Relaxed structures: CdZn2Te3

In CdZn2Te3, one Zn atom in 8 (site 2 of 2) was replaced by B, Ga or Hg. All runs used one cell of 24 atoms, in which the atoms and the lattice relaxed.

CdZn2Te3 (C2221), relaxed in r2SCAN+D3(BJ) (our DFT code):
{"group": "C222_1", "cell": {"a": 6.243, "b": 18.591, "c": 6.223}, "sites": [["Cd", "4b", 0, 0.0862, 0.25], ["Te", "4a", 0.2286, 0.5, 0], ["Te", "8c", 0.2396, 0.329, 0.4845], ["Zn", "4b", 0, 0.2517, 0.75], ["Zn", "4b", 0, 0.4154, 0.25]]}

CdZn2Te3 (C2221), relaxed in r2SCAN0 (our DFT code):
{"group": "C222_1", "cell": {"a": 6.26, "b": 18.702, "c": 6.242}, "sites": [["Cd", "4b", 0, 0.086, 0.75], ["Te", "4a", 0.2298, 0.5, 0.5], ["Te", "8c", 0.2401, 0.3292, 0.9856], ["Zn", "4b", 0, 0.2514, 0.25], ["Zn", "4b", 0, 0.4154, 0.75]]}

CdZn2Te3 (C2221), relaxed in HSE06 (our DFT code):
{"group": "C222_1", "cell": {"a": 6.297, "b": 18.808, "c": 6.281}, "sites": [["Cd", "4b", 0, 0.0859, 0.75], ["Te", "4a", 0.2301, 0.5, 0.5], ["Te", "8c", 0.2402, 0.3293, 0.9861], ["Zn", "4b", 0, 0.2514, 0.25], ["Zn", "4b", 0, 0.4154, 0.75]]}

CdZn2Te3 (started in C2221), relaxed in LDA (CP2K):
{"group": "P2_1", "cell": {"a": 6.183, "b": 6.167, "c": 9.716, "beta": 108.55}, "sites": [["Cd", "2a", 0.086, 0.25, 0.172], ["Te", "2a", 0.0892, 0.4846, 0.6579], ["Te", "2a", 0.2718, 0, 0], ["Te", "2a", 0.4313, 0.5154, 0.3421], ["Zn", "2a", 0.2518, 0.75, 0.5035], ["Zn", "2a", 0.4153, 0.25, 0.8306]]}

B substituting for Zn (site 2 of 2) in CdZn2Te3 (C2221), 1 in 8, spin-polarized, relaxed in r2SCAN (our DFT code):
24
Lattice="6.2678 0.0017 6.2495 -6.2448 -0.0015 6.2264 3.1258 -9.2025 0.0055" pbc="T T T"
Cd -0.002 -1.625 1.518
Zn 3.128 -4.618 1.56
Te -1.708 -0.003 3.074
Te 4.874 -5.897 3.185
Te 1.64 -3.153 3.206
Cd 3.186 -7.654 4.674
Zn 0.009 -4.626 4.677
B 6.261 -4.62 4.697
Zn 3.205 -1.621 4.662
Zn -3.189 -1.535 4.693
Te 4.776 -3.298 6.031
Te -1.642 -3.144 6.127
Te 7.632 -5.889 6.211
Te -1.45 -9.116 6.279
Te 1.524 -6.06 6.321
Te 1.741 -0.087 6.252
Zn 6.261 -7.612 7.741
Zn 3.135 -4.559 7.806
Cd 0.012 -1.659 7.835
Zn 0.022 -7.571 7.868
Te 4.781 -6.045 9.26
Te 1.465 -9.196 9.361
Te 1.518 -3.287 9.594
Cd 3.107 -7.549 10.93

B substituting for Zn (site 2 of 2) in CdZn2Te3 (C2221), 1 in 8, spin-polarized, relaxed in PBEsol (our DFT code) (doubtful: it relaxed to a cell whose proportions differ from the given one's by over 8%):
24
Lattice="6.2123 0.0009 6.1973 -6.188 0.0004 6.173 3.0997 -9.1118 0.005" pbc="T T T"
Zn 3.105 -4.579 1.547
Cd 0 -1.61 1.504
Te -1.69 -0.001 3.042
Te 4.84 -5.831 3.176
Te 1.626 -3.124 3.174
Cd 3.164 -7.588 4.64
Zn 0.011 -4.582 4.636
Zn 3.182 -1.609 4.619
B 6.206 -4.573 4.657
Zn -3.169 -1.507 4.656
Te 4.746 -3.271 5.973
Te 7.556 -5.822 6.144
Te -1.63 -3.111 6.069
Te -1.441 -9.01 6.233
Te 1.725 -0.101 6.204
Te 1.517 -6.001 6.263
Zn 6.206 -7.537 7.667
Zn 3.108 -4.508 7.738
Zn 0.028 -7.488 7.81
Cd 0.008 -1.655 7.771
Te 4.74 -5.985 9.178
Te 1.461 -9.105 9.28
Te 1.496 -3.261 9.523
Cd 3.079 -7.468 10.835

B substituting for Zn (site 2 of 2) in CdZn2Te3 (C2221), 1 in 8, spin-polarized, relaxed in r2SCAN+D3(BJ) (our DFT code):
24
Lattice="6.2336 0.0018 6.2152 -6.2097 -0.0018 6.1913 3.1081 -9.1313 0.0058" pbc="T T T"
Cd -0.002 -1.616 1.51
Zn 3.113 -4.589 1.554
Te -1.7 -0.004 3.055
Te 4.846 -5.85 3.168
Te 1.632 -3.131 3.189
Cd 3.169 -7.597 4.649
Zn 3.19 -1.609 4.635
Zn 0.01 -4.593 4.651
B 6.226 -4.585 4.672
Zn -3.175 -1.52 4.667
Te 4.749 -3.273 5.996
Te -1.636 -3.121 6.09
Te -1.443 -9.04 6.246
Te 7.589 -5.841 6.18
Te 1.732 -0.091 6.218
Te 1.518 -6.012 6.287
Zn 6.227 -7.553 7.696
Zn 0.023 -7.51 7.827
Zn 3.119 -4.513 7.761
Cd 0.013 -1.654 7.791
Te 4.755 -5.996 9.204
Te 1.46 -9.125 9.308
Te 1.511 -3.263 9.544
Cd 3.089 -7.485 10.869

B substituting for Zn (site 2 of 2) in CdZn2Te3 (C2221), 1 in 8, spin-polarized, relaxed in LDA (CP2K):
24
Lattice="6.1741 0.0002 6.1583 -6.1589 0.0003 6.1431 3.0833 -9.0434 0.0033" pbc="T T T"
Cd -0.001 -1.591 1.499
Te -1.689 -0.001 3.031
Te 4.81 -5.792 3.15
Te 1.614 -3.105 3.158
Cd 3.144 -7.531 4.617
Zn 0.007 -4.554 4.609
B 6.17 -4.537 4.63
Zn 3.161 -1.602 4.591
Zn -3.156 -1.5 4.632
Te 4.711 -3.245 5.941
Te -1.625 -3.091 6.033
Te 7.513 -5.785 6.111
Te -1.432 -8.944 6.198
Te 1.505 -5.953 6.232
Te 1.719 -0.102 6.167
Zn 6.166 -7.481 7.623
Zn -3.071 -4.537 7.679
Zn 3.087 -4.462 7.693
Cd 0.003 -1.637 7.725
Zn 0.024 -7.43 7.764
Te 4.706 -5.941 9.119
Te 1.439 -9.04 9.226
Te 1.486 -3.235 9.466
Cd 3.055 -7.417 10.768

Ga substituting for Zn (site 2 of 2) in CdZn2Te3 (C2221), 1 in 8, relaxed in r2SCAN (our DFT code):
24
Lattice="6.3363 -0.0075 6.3213 -6.3179 0.0072 6.3028 3.1745 -9.3621 0.0048" pbc="T T T"
Cd 0.001 -1.603 1.592
Te 4.749 -6.22 2.973
Te -1.706 -0.007 3.178
Te 1.656 -3.187 3.259
Cd 3.159 -7.739 4.748
Ga 6.335 -4.782 4.748
Zn 0.014 -4.703 4.737
Zn -3.136 -1.603 4.724
Zn 3.144 -1.551 4.746
Te -1.623 -3.192 6.216
Te 4.896 -9.316 6.325
Te 4.637 -3.159 6.256
Te -4.594 -0.037 6.284
Te 1.521 -6.152 6.41
Te 7.953 -6.224 6.501
Zn 0.015 -7.806 7.85
Zn 6.362 -7.794 7.942
Zn 3.176 -4.655 7.891
Zn -3.141 -4.61 7.891
Cd 0.008 -1.58 7.879
Te 4.837 -6.152 9.379
Te 1.465 -9.343 9.472
Te 1.694 -3.173 9.512
Cd 3.221 -7.769 11.046

Ga substituting for Zn (site 2 of 2) in CdZn2Te3 (C2221), 1 in 8, relaxed in PBEsol (our DFT code) (doubtful: it relaxed to a cell whose proportions differ from the given one's by over 8%):
24
Lattice="6.2809 -0.0049 6.271 -6.252 0.001 6.242 3.1376 -9.283 0.0101" pbc="T T T"
Cd 0.006 -1.594 1.569
Te 4.676 -6.168 2.951
Te -1.685 -0.017 3.144
Te 1.635 -3.151 3.237
Cd 3.125 -7.693 4.719
Ga 6.274 -4.777 4.706
Zn 0.016 -4.669 4.695
Zn -3.112 -1.59 4.684
Zn 3.128 -1.54 4.701
Te -1.598 -3.159 6.161
Te 4.614 -3.143 6.193
Te -4.551 -0.029 6.228
Te 4.854 -9.246 6.281
Te 1.509 -6.102 6.355
Te 7.886 -6.16 6.458
Zn 0.018 -7.739 7.787
Zn 3.151 -4.622 7.823
Zn -3.11 -4.543 7.819
Cd 0.011 -1.565 7.815
Zn 6.302 -7.728 7.879
Te 4.795 -6.097 9.302
Te 1.456 -9.259 9.395
Te 1.669 -3.153 9.44
Cd 3.195 -7.7 10.948

Ga substituting for Zn (site 2 of 2) in CdZn2Te3 (C2221), 1 in 8, relaxed in r2SCAN+D3(BJ) (our DFT code):
24
Lattice="6.3003 -0.0078 6.2858 -6.2805 0.0074 6.2659 3.1565 -9.2945 0.0052" pbc="T T T"
Cd 0 -1.595 1.58
Te 4.719 -6.174 2.953
Te 1.647 -3.161 3.243
Te -1.696 -0.01 3.159
Cd 3.142 -7.683 4.721
Ga 6.298 -4.761 4.722
Zn 0.015 -4.671 4.71
Zn -3.12 -1.593 4.697
Zn 3.128 -1.538 4.719
Te -1.61 -3.167 6.179
Te 4.614 -3.142 6.213
Te -4.568 -0.036 6.246
Te 4.87 -9.248 6.291
Te 1.513 -6.107 6.374
Te 7.911 -6.176 6.47
Zn 0.016 -7.75 7.804
Zn -3.121 -4.566 7.847
Zn 3.158 -4.62 7.844
Cd 0.01 -1.57 7.838
Zn 6.327 -7.738 7.898
Te 4.811 -6.104 9.323
Te 1.458 -9.272 9.418
Te 1.681 -3.157 9.463
Cd 3.205 -7.708 10.982

Ga substituting for Zn (site 2 of 2) in CdZn2Te3 (C2221), 1 in 8, relaxed in HSE06 (our DFT code):
24
Lattice="6.356 -0.0032 6.342 -6.3247 0.0036 6.3107 3.1752 -9.4197 0.0075" pbc="T T T"
Cd 0.003 -1.609 1.588
Te 4.737 -6.267 2.985
Te -1.704 -0.011 3.176
Te 1.655 -3.193 3.263
Zn 0.018 -4.729 4.748
Zn -3.138 -1.617 4.731
Cd 3.154 -7.8 4.756
Ga 6.349 -4.842 4.764
Zn 3.159 -1.555 4.759
Te -1.613 -3.202 6.24
Te 4.896 -9.369 6.341
Te 4.665 -3.17 6.274
Te -4.603 -0.038 6.29
Te 1.534 -6.192 6.419
Te 7.987 -6.265 6.531
Zn 0.016 -7.854 7.864
Zn 3.188 -4.678 7.912
Zn -3.142 -4.632 7.907
Cd 0.022 -1.585 7.902
Zn 6.374 -7.838 7.965
Te 4.847 -6.187 9.414
Te 1.483 -9.395 9.493
Te 1.694 -3.187 9.542
Cd 3.235 -7.819 11.075

Ga substituting for Zn (site 2 of 2) in CdZn2Te3 (C2221), 1 in 8, relaxed in LDA (CP2K):
24
Lattice="6.2414 -0.005 6.2309 -6.2131 0.0018 6.2025 3.1187 -9.2207 0.0094" pbc="T T T"
Cd 0.005 -1.582 1.559
Te 4.648 -6.125 2.929
Te -1.681 -0.016 3.125
Te 1.626 -3.132 3.218
Cd 3.106 -7.642 4.69
Ga 6.233 -4.747 4.676
Zn 0.017 -4.64 4.664
Zn -3.092 -1.581 4.655
Zn 3.108 -1.532 4.67
Te -1.587 -3.139 6.118
Te 4.831 -9.183 6.24
Te 4.582 -3.124 6.152
Te -4.518 -0.029 6.188
Te 1.498 -6.059 6.318
Te 7.837 -6.116 6.419
Zn 0.016 -7.684 7.737
Zn 6.264 -7.672 7.828
Zn 3.131 -4.589 7.774
Zn -3.089 -4.509 7.769
Cd 0.013 -1.553 7.765
Te 4.766 -6.054 9.241
Te 1.441 -9.197 9.334
Te 1.66 -3.134 9.383
Cd 3.174 -7.649 10.877

Hg substituting for Zn (site 2 of 2) in CdZn2Te3 (C2221), 1 in 8, relaxed in r2SCAN (our DFT code):
24
Lattice="6.323 -0.0006 6.3029 -6.3226 0.0006 6.3025 3.1623 -9.3945 0.0001" pbc="T T T"
Cd 0.01 -1.593 1.603
Te 4.734 -6.276 2.966
Te 1.65 -3.21 3.249
Te -1.71 0 3.18
Cd 3.131 -7.757 4.742
Hg 6.322 -4.759 4.732
Zn 0.001 -4.724 4.726
Zn -3.128 -1.604 4.728
Zn 3.128 -1.555 4.725
Te -1.641 -3.221 6.213
Te 4.863 -9.35 6.297
Te 4.604 -3.119 6.275
Te -4.593 -0.04 6.284
Te 1.507 -6.167 6.407
Te 7.924 -6.284 6.479
Zn 0.006 -7.838 7.839
Zn 6.319 -7.828 7.918
Zn -3.161 -4.66 7.879
Zn 3.162 -4.661 7.878
Cd -0.01 -1.586 7.85
Te 1.442 -9.39 9.45
Te 4.809 -6.175 9.358
Te 1.709 -3.131 9.473
Cd 3.195 -7.808 11.014

Hg substituting for Zn (site 2 of 2) in CdZn2Te3 (C2221), 1 in 8, relaxed in PBEsol (our DFT code) (doubtful: it relaxed to a cell whose proportions differ from the given one's by over 8%):
24
Lattice="6.264 -0.0008 6.2479 -6.2641 0.0007 6.248 3.1331 -9.3138 0" pbc="T T T"
Cd 0.01 -1.579 1.59
Te 4.689 -6.222 2.943
Te 1.633 -3.182 3.22
Te -1.692 0 3.152
Cd 3.101 -7.691 4.7
Zn 0.001 -4.685 4.685
Hg 6.263 -4.715 4.69
Zn -3.099 -1.589 4.689
Zn 3.099 -1.54 4.683
Te 4.814 -9.271 6.24
Te -1.623 -3.193 6.161
Te 4.564 -3.091 6.221
Te -4.554 -0.039 6.23
Te 7.85 -6.231 6.42
Te 1.494 -6.116 6.351
Zn 0.007 -7.772 7.772
Zn 6.259 -7.762 7.848
Zn -3.132 -4.617 7.811
Zn 3.133 -4.622 7.809
Cd -0.01 -1.571 7.781
Te 4.762 -6.124 9.278
Te 1.434 -9.31 9.368
Te 1.69 -3.103 9.39
Cd 3.165 -7.741 10.919

Hg substituting for Zn (site 2 of 2) in CdZn2Te3 (C2221), 1 in 8, relaxed in r2SCAN+D3(BJ) (our DFT code):
24
Lattice="6.285 -0.0007 6.2647 -6.2843 0.0007 6.264 3.1433 -9.3333 0.0002" pbc="T T T"
Cd 0.011 -1.583 1.593
Te 4.704 -6.236 2.944
Te 1.64 -3.19 3.231
Te -1.699 0 3.162
Cd 3.111 -7.703 4.715
Zn 0.002 -4.696 4.697
Hg 6.284 -4.736 4.704
Zn -3.109 -1.594 4.7
Zn 3.109 -1.543 4.696
Te -1.63 -3.201 6.173
Te 4.577 -3.098 6.235
Te -4.565 -0.04 6.244
Te 4.833 -9.288 6.258
Te 7.879 -6.245 6.444
Te 1.497 -6.125 6.371
Zn 0.007 -7.788 7.79
Zn -3.142 -4.622 7.832
Zn 3.144 -4.629 7.83
Cd -0.01 -1.577 7.802
Zn 6.281 -7.779 7.871
Te 4.781 -6.133 9.298
Te 1.434 -9.329 9.393
Te 1.698 -3.111 9.417
Cd 3.177 -7.755 10.945

Hg substituting for Zn (site 2 of 2) in CdZn2Te3 (C2221), 1 in 8, relaxed in r2SCAN0 (our DFT code):
24
Lattice="6.297 -0.0005 6.2783 -6.297 0.0005 6.2783 3.1492 -9.3892 0" pbc="T T T"
Cd 0.009 -1.592 1.595
Te 4.717 -6.266 2.969
Te 1.64 -3.205 3.231
Te -1.698 0 3.165
Cd 3.12 -7.759 4.722
Zn 0.001 -4.719 4.708
Hg 6.297 -4.747 4.712
Zn -3.119 -1.6 4.71
Zn 3.119 -1.556 4.707
Te -1.632 -3.214 6.193
Te 4.837 -9.35 6.272
Te 4.595 -3.123 6.251
Te -4.582 -0.036 6.263
Te 7.886 -6.274 6.44
Te 1.504 -6.17 6.376
Zn 0.005 -7.83 7.814
Zn -3.149 -4.659 7.848
Zn 3.149 -4.665 7.847
Cd -0.009 -1.586 7.822
Zn 6.293 -7.822 7.882
Te 4.786 -6.177 9.327
Te 1.444 -9.386 9.414
Te 1.695 -3.132 9.436
Cd 3.179 -7.804 10.974

Hg substituting for Zn (site 2 of 2) in CdZn2Te3 (C2221), 1 in 8, relaxed in HSE06 (our DFT code):
24
Lattice="6.3347 -0.0003 6.3174 -6.3351 0.0002 6.3177 3.1678 -9.4442 -0.0001" pbc="T T T"
Cd 0.008 -1.6 1.605
Te 4.746 -6.303 2.992
Te 1.648 -3.222 3.248
Te -1.706 0 3.184
Hg 6.335 -4.769 4.741
Zn 0.001 -4.745 4.738
Zn -3.138 -1.608 4.74
Zn 3.138 -1.566 4.736
Cd 3.139 -7.808 4.75
Te -1.641 -3.232 6.235
Te 4.864 -9.406 6.311
Te 4.623 -3.14 6.293
Te -4.612 -0.036 6.303
Te 1.514 -6.209 6.413
Te 7.932 -6.31 6.476
Zn 0.005 -7.876 7.863
Zn 6.331 -7.867 7.93
Zn -3.168 -4.69 7.898
Zn 3.168 -4.694 7.896
Cd -0.009 -1.594 7.871
Te 4.813 -6.216 9.389
Te 1.455 -9.441 9.472
Te 1.704 -3.149 9.493
Cd 3.197 -7.852 11.043

Hg substituting for Zn (site 2 of 2) in CdZn2Te3 (C2221), 1 in 8, relaxed in LDA (CP2K):
24
Lattice="6.2238 -0.0007 6.2071 -6.2238 0.0007 6.2071 3.1129 -9.2515 0.0001" pbc="T T T"
Cd 0.01 -1.568 1.579
Te 4.659 -6.181 2.917
Te -1.684 0 3.133
Te 1.624 -3.163 3.201
Cd 3.082 -7.639 4.671
Zn 0.002 -4.655 4.653
Hg 6.222 -4.686 4.66
Zn -3.077 -1.58 4.658
Zn 3.079 -1.529 4.652
Te -1.613 -3.174 6.118
Te 4.789 -9.208 6.2
Te 4.53 -3.071 6.181
Te -4.52 -0.041 6.187
Te 1.482 -6.072 6.312
Te 7.8 -6.19 6.384
Zn 0.006 -7.72 7.718
Cd -0.01 -1.56 7.731
Zn 6.218 -7.71 7.799
Zn -3.111 -4.583 7.759
Zn 3.112 -4.593 7.759
Te 4.733 -6.081 9.215
Te 1.419 -9.247 9.306
Te 1.683 -3.082 9.329
Cd 3.144 -7.69 10.847
